Relaxed structures: Ca3Mg4Sc

Films of Ca3Mg4Sc with (110) faces were cut to different thicknesses. Each has the bulk's composition, and bare surfaces. Indices refer to the conventional cell of the ordered crystal (P4/mmm). The in-plane lattice was held at the bulk's, and all atoms relaxed.

Ca3Mg4Sc (P4/mmm), relaxed in PBEsol:
{"group": "P4/mmm", "cell": {"a": 3.804, "c": 15.538}, "sites": [["Ca", "1a", 0, 0, 0], ["Ca", "2g", 0, 0, 0.2639], ["Mg", "2h", 0.5, 0.5, 0.1314], ["Mg", "2h", 0.5, 0.5, 0.3957], ["Sc", "1b", 0, 0, 0.5]]}

Ca3Mg4Sc (P4/mmm), relaxed in r2SCAN+D3(BJ):
{"group": "P4/mmm", "cell": {"a": 3.813, "c": 15.604}, "sites": [["Ca", "1a", 0, 0, 0], ["Ca", "2g", 0, 0, 0.2634], ["Mg", "2h", 0.5, 0.5, 0.1309], ["Mg", "2h", 0.5, 0.5, 0.3958], ["Sc", "1b", 0, 0, 0.5]]}

The (110) surface of Ca3Mg4Sc (P4/mmm), 5.3 Å film, relaxed in r2SCAN:
16
Lattice="15.7114 0 0 0 5.4399 0 0 0 15.6712" pbc="T T F"
Ca 0 2.72 5.683
Mg 6.18 0 6.387
Mg 9.532 0 6.387
Ca 4.058 2.72 6.454
Ca 11.653 2.72 6.454
Mg 1.63 0 6.942
Mg 14.081 0 6.942
Sc 7.856 2.72 6.878
Mg 1.63 2.72 8.73
Mg 14.081 2.72 8.73
Sc 7.856 0 8.794
Ca 4.058 0 9.217
Ca 11.653 0 9.217
Mg 6.18 2.72 9.285
Mg 9.532 2.72 9.285
Ca 0 0 9.988

The (110) surface of Ca3Mg4Sc (P4/mmm), 5.3 Å film, relaxed in PBEsol:
16
Lattice="15.5377 0 0 0 5.3796 0 0 0 15.6712" pbc="T T F"
Ca 0 2.69 5.701
Mg 6.091 0 6.409
Mg 9.447 0 6.409
Ca 4 2.69 6.467
Ca 11.538 2.69 6.467
Mg 1.624 0 6.941
Mg 13.914 0 6.941
Sc 7.769 2.69 6.894
Mg 1.624 2.69 8.731
Mg 13.914 2.69 8.731
Sc 7.769 0 8.777
Ca 4 0 9.204
Ca 11.538 0 9.204
Mg 6.091 2.69 9.262
Mg 9.447 2.69 9.262
Ca 0 0 9.97

The (110) surface of Ca3Mg4Sc (P4/mmm), 5.3 Å film, relaxed in r2SCAN+D3(BJ):
16
Lattice="15.6029 0 0 0 5.3932 0 0 0 15.6712" pbc="T T F"
Ca 0 2.697 5.652
Mg 6.126 0 6.4
Mg 9.477 0 6.4
Ca 4.019 2.697 6.439
Ca 11.584 2.697 6.439
Sc 7.801 2.697 6.869
Mg 1.614 0 6.95
Mg 13.989 0 6.95
Mg 1.614 2.697 8.721
Mg 13.989 2.697 8.721
Sc 7.801 0 8.803
Ca 4.019 0 9.232
Ca 11.584 0 9.232
Mg 6.126 2.697 9.271
Mg 9.477 2.697 9.271
Ca 0 0 10.019

The (110) surface of Ca3Mg4Sc (P4/mmm), 8.0 Å film, relaxed in r2SCAN:
24
Lattice="15.7114 0 0 0 5.4399 0 0 0 18.3424" pbc="T T F"
Ca 4.147 2.72 6.266
Ca 11.564 2.72 6.266
Ca 0 2.72 6.44
Mg 6.235 0 6.521
Mg 9.477 0 6.521
Mg 2.074 0 6.638
Mg 13.638 0 6.638
Sc 7.856 2.72 6.883
Ca 0 0 9.171
Ca 4.176 0 9.171
Sc 7.856 0 9.171
Ca 11.535 0 9.171
Mg 2.149 2.72 9.171
Mg 5.959 2.72 9.171
Mg 9.753 2.72 9.171
Mg 13.562 2.72 9.171
Sc 7.856 2.72 11.46
Mg 2.074 0 11.705
Mg 13.638 0 11.705
Mg 6.235 0 11.821
Mg 9.477 0 11.821
Ca 0 2.72 11.902
Ca 4.147 2.72 12.076
Ca 11.564 2.72 12.076

The (110) surface of Ca3Mg4Sc (P4/mmm), 8.0 Å film, relaxed in PBEsol:
24
Lattice="15.5377 0 0 0 5.3796 0 0 0 18.3424" pbc="T T F"
Ca 4.098 2.69 6.301
Ca 11.439 2.69 6.301
Ca 0 2.69 6.467
Mg 6.153 0 6.555
Mg 9.384 0 6.555
Mg 2.045 0 6.657
Mg 13.492 0 6.657
Sc 7.769 2.69 6.905
Ca 0 0 9.171
Ca 4.116 0 9.171
Sc 7.769 0 9.171
Ca 11.422 0 9.171
Mg 2.116 2.69 9.171
Mg 5.888 2.69 9.171
Mg 9.65 2.69 9.171
Mg 13.422 2.69 9.171
Sc 7.769 2.69 11.438
Mg 2.045 0 11.686
Mg 13.492 0 11.686
Mg 6.153 0 11.787
Mg 9.384 0 11.787
Ca 0 2.69 11.875
Ca 4.098 2.69 12.041
Ca 11.439 2.69 12.041

The (110) surface of Ca3Mg4Sc (P4/mmm), 8.0 Å film, relaxed in r2SCAN+D3(BJ):
24
Lattice="15.6029 0 0 0 5.3932 0 0 0 18.3424" pbc="T T F"
Ca 4.116 2.697 6.264
Ca 11.486 2.697 6.264
Ca 0 2.697 6.43
Mg 6.185 0 6.528
Mg 9.418 0 6.528
Mg 2.062 0 6.646
Mg 13.541 0 6.646
Sc 7.801 2.697 6.875
Ca 0 0 9.171
Ca 4.148 0 9.171
Sc 7.801 0 9.171
Ca 11.455 0 9.171
Mg 2.132 2.697 9.171
Mg 5.922 2.697 9.171
Mg 9.681 2.697 9.171
Mg 13.471 2.697 9.171
Sc 7.801 2.697 11.467
Mg 2.062 0 11.696
Mg 13.541 0 11.696
Mg 6.185 0 11.815
Mg 9.418 0 11.815
Ca 0 2.697 11.912
Ca 4.116 2.697 12.079
Ca 11.486 2.697 12.079

The (110) surface of Ca3Mg4Sc (P4/mmm), 10.7 Å film, relaxed in r2SCAN:
32
Lattice="15.7114 0 0 0 5.4399 0 0 0 21.0136" pbc="T T F"
Ca 0 2.72 6.225
Ca 4.168 2.72 6.294
Ca 11.543 2.72 6.294
Mg 6.236 0 6.529
Mg 9.476 0 6.529
Mg 2.009 0 6.562
Mg 13.702 0 6.562
Sc 7.856 2.72 6.858
Mg 2.028 2.72 8.946
Mg 13.683 2.72 8.946
Ca 4.069 0 9.113
Sc 7.856 0 9.125
Ca 11.642 0 9.113
Ca 0 0 9.205
Mg 6.09 2.72 9.246
Mg 9.622 2.72 9.246
Mg 6.09 0 11.767
Mg 9.622 0 11.767
Ca 0 2.72 11.808
Ca 4.069 2.72 11.901
Sc 7.856 2.72 11.889
Ca 11.642 2.72 11.901
Mg 2.028 0 12.067
Mg 13.683 0 12.067
Sc 7.856 0 14.156
Mg 2.009 2.72 14.451
Mg 6.236 2.72 14.485
Mg 9.476 2.72 14.485
Mg 13.702 2.72 14.451
Ca 4.168 0 14.72
Ca 11.543 0 14.72
Ca 0 0 14.789

The (110) surface of Ca3Mg4Sc (P4/mmm), 10.7 Å film, relaxed in PBEsol:
32
Lattice="15.5377 0 0 0 5.3796 0 0 0 21.0136" pbc="T T F"
Ca 0 2.69 6.346
Ca 4.134 2.69 6.367
Ca 11.403 2.69 6.367
Mg 6.157 0 6.506
Mg 9.381 0 6.506
Mg 2.009 0 6.592
Mg 13.529 0 6.592
Sc 7.769 2.69 6.901
Mg 2.04 2.69 9.035
Mg 13.498 2.69 9.035
Ca 4.059 0 9.103
Sc 7.769 0 9.064
Ca 11.478 0 9.103
Ca 0 0 9.202
Mg 6.046 2.69 9.294
Mg 9.491 2.69 9.294
Mg 6.046 0 11.719
Mg 9.491 0 11.719
Ca 0 2.69 11.812
Ca 4.059 2.69 11.911
Sc 7.769 2.69 11.95
Ca 11.478 2.69 11.911
Mg 2.04 0 11.979
Mg 13.498 0 11.979
Sc 7.769 0 14.112
Mg 2.009 2.69 14.421
Mg 13.529 2.69 14.421
Mg 6.157 2.69 14.508
Mg 9.381 2.69 14.508
Ca 4.134 0 14.647
Ca 11.403 0 14.647
Ca 0 0 14.667

The (110) surface of Ca3Mg4Sc (P4/mmm), 10.7 Å film, relaxed in r2SCAN+D3(BJ):
32
Lattice="15.6029 0 0 0 5.3932 0 0 0 21.0136" pbc="T T F"
Ca 0 2.697 6.206
Ca 4.132 2.697 6.286
Ca 11.471 2.697 6.286
Mg 1.99 0 6.584
Mg 6.186 0 6.577
Mg 9.417 0 6.577
Mg 13.613 0 6.584
Sc 7.801 2.697 6.874
Mg 2.007 2.697 8.932
Mg 13.596 2.697 8.932
Ca 4.024 0 9.133
Ca 11.579 0 9.133
Ca 0 0 9.222
Sc 7.801 0 9.172
Mg 6.023 2.697 9.235
Mg 9.58 2.697 9.235
Mg 6.023 0 11.778
Mg 9.58 0 11.778
Ca 0 2.697 11.792
Sc 7.801 2.697 11.841
Ca 4.024 2.697 11.881
Ca 11.579 2.697 11.881
Mg 2.007 0 12.081
Mg 13.596 0 12.081
Sc 7.801 0 14.14
Mg 1.99 2.697 14.43
Mg 6.186 2.697 14.436
Mg 9.417 2.697 14.436
Mg 13.613 2.697 14.43
Ca 4.132 0 14.727
Ca 11.471 0 14.727
Ca 0 0 14.807

The (110) surface of Ca3Mg4Sc (P4/mmm), 13.4 Å film, relaxed in r2SCAN:
40
Lattice="15.7114 0 0 0 5.4399 0 0 0 23.6848" pbc="T T F"
Ca 0 2.72 6.206
Ca 4.186 2.72 6.284
Ca 11.525 2.72 6.284
Mg 6.251 0 6.459
Mg 9.46 0 6.459
Mg 2.045 0 6.553
Mg 13.666 0 6.553
Sc 7.856 2.72 6.759
Mg 2.036 2.72 8.954
Mg 13.675 2.72 8.954
Ca 0 0 9.132
Ca 4.154 0 9.102
Sc 7.856 0 9.098
Ca 11.557 0 9.102
Mg 6.143 2.72 9.219
Mg 9.569 2.72 9.219
Mg 2.031 0 11.842
Mg 6.211 0 11.842
Mg 9.5 0 11.842
Mg 13.681 0 11.842
Ca 0 2.72 11.842
Ca 4.038 2.72 11.842
Sc 7.856 2.72 11.842
Ca 11.673 2.72 11.842
Mg 6.143 2.72 14.466
Mg 9.569 2.72 14.466
Ca 0 0 14.552
Ca 4.154 0 14.583
Sc 7.856 0 14.586
Ca 11.557 0 14.583
Mg 2.036 2.72 14.731
Mg 13.675 2.72 14.731
Sc 7.856 2.72 16.925
Mg 2.045 0 17.132
Mg 13.666 0 17.132
Mg 6.251 0 17.225
Mg 9.46 0 17.225
Ca 4.186 2.72 17.401
Ca 11.525 2.72 17.401
Ca 0 2.72 17.479

The (110) surface of Ca3Mg4Sc (P4/mmm), 13.4 Å film, relaxed in PBEsol:
40
Lattice="15.5377 0 0 0 5.3796 0 0 0 23.6848" pbc="T T F"
Ca 0 2.69 6.292
Ca 4.144 2.69 6.349
Ca 11.394 2.69 6.349
Mg 6.168 0 6.516
Mg 9.37 0 6.516
Mg 2.039 0 6.604
Mg 13.498 0 6.604
Sc 7.769 2.69 6.831
Mg 2.026 2.69 9.004
Mg 13.512 2.69 9.004
Ca 4.109 0 9.135
Sc 7.769 0 9.117
Ca 11.429 0 9.135
Ca 0 0 9.152
Mg 6.063 2.69 9.254
Mg 9.475 2.69 9.254
Mg 2.009 0 11.842
Mg 6.137 0 11.842
Mg 9.4 0 11.842
Mg 13.529 0 11.842
Ca 0 2.69 11.842
Ca 3.996 2.69 11.842
Sc 7.769 2.69 11.842
Ca 11.541 2.69 11.842
Mg 6.063 2.69 14.43
Mg 9.475 2.69 14.43
Ca 0 0 14.533
Ca 4.109 0 14.549
Ca 11.429 0 14.549
Sc 7.769 0 14.568
Mg 2.026 2.69 14.681
Mg 13.512 2.69 14.681
Sc 7.769 2.69 16.854
Mg 2.039 0 17.081
Mg 13.498 0 17.081
Mg 6.168 0 17.169
Mg 9.37 0 17.169
Ca 4.144 2.69 17.335
Ca 11.394 2.69 17.335
Ca 0 2.69 17.393

The (110) surface of Ca3Mg4Sc (P4/mmm), 13.4 Å film, relaxed in r2SCAN+D3(BJ):
40
Lattice="15.6029 0 0 0 5.3932 0 0 0 23.6848" pbc="T T F"
Ca 0 2.697 6.222
Ca 4.152 2.697 6.302
Ca 11.451 2.697 6.302
Mg 6.201 0 6.498
Mg 9.402 0 6.498
Mg 2.032 0 6.585
Mg 13.571 0 6.585
Sc 7.801 2.697 6.788
Mg 2.022 2.697 8.972
Mg 13.581 2.697 8.972
Ca 4.12 0 9.124
Sc 7.801 0 9.129
Ca 11.483 0 9.124
Ca 0 0 9.154
Mg 6.091 2.697 9.235
Mg 9.512 2.697 9.235
Mg 2.018 0 11.842
Mg 6.155 0 11.842
Mg 9.448 0 11.842
Mg 13.585 0 11.842
Ca 0 2.697 11.842
Ca 4.006 2.697 11.842
Sc 7.801 2.697 11.842
Ca 11.596 2.697 11.842
Mg 6.091 2.697 14.449
Mg 9.512 2.697 14.449
Ca 0 0 14.53
Ca 4.12 0 14.561
Sc 7.801 0 14.556
Ca 11.483 0 14.561
Mg 2.022 2.697 14.713
Mg 13.581 2.697 14.713
Sc 7.801 2.697 16.897
Mg 2.032 0 17.1
Mg 13.571 0 17.1
Mg 6.201 0 17.186
Mg 9.402 0 17.186
Ca 4.152 2.697 17.383
Ca 11.451 2.697 17.383
Ca 0 2.697 17.462
